Computed properties of Li4H3ZnN3 (Imm2)

The starting structure is that of Li4MgH3N3 (Imm2), with Mg replaced by Zn.

How was it computed?
PBE: plane-wave DFT (VASP), gave the structure
SevenNet-0+D3(BJ): machine-learned potential, relaxed for itself

Where are the atoms?
data_Li4H3ZnN3
_symmetry_space_group_name_H-M 'Imm2'
_symmetry_Int_Tables_number 44
_cell_length_a 3.629
_cell_length_b 10.56
_cell_length_c 4.745
_cell_angle_alpha 90
_cell_angle_beta 90
_cell_angle_gamma 90
loop_
_atom_site_label
_atom_site_fract_x
_atom_site_fract_y
_atom_site_fract_z
H1 0.5 0 0.0493
H2 0 0.1053 0.9103
Li1 0 0.3339 0.001
Li2 0 0.3167 0.4989
N1 0.5 0 0.2661
N2 0 0.1656 0.7386
Zn1 0 0 0.463

What is known of its stability?
At 0 K, PBE finds no imaginary vibration at the zone centre.

What does the calculation predict?
Property | Method and value
Formation energy (eV/atom) | PBE gives −0.449, SevenNet-0+D3(BJ) gives −0.578
Mean static permittivity | PBE gives 11.9
Bulk modulus (GPa) | PBE gives 56, SevenNet-0+D3(BJ) gives 67
Mean electronic permittivity | PBE gives 4.19
Shear modulus (GPa) | PBE gives 44, SevenNet-0+D3(BJ) gives 41

Computing times, on virtual CPUs of a shared server
Method | k-points | One run
PBE (VASP) | 8×8×8 | not given
r2SCAN (Quantum ESPRESSO) | 8×8×8 | 3.2 min on 8 CPUs
HSE03 (VASP) | 4×4×4 | not given
SevenNet-0+D3(BJ) | n/a | under 1 s on 1 CPU
One run is the wall time to compute the 11-atom cell from scratch, at fixed geometry with those k-points, plus any analysis of its bands, orbitals and charges, which differs between methods.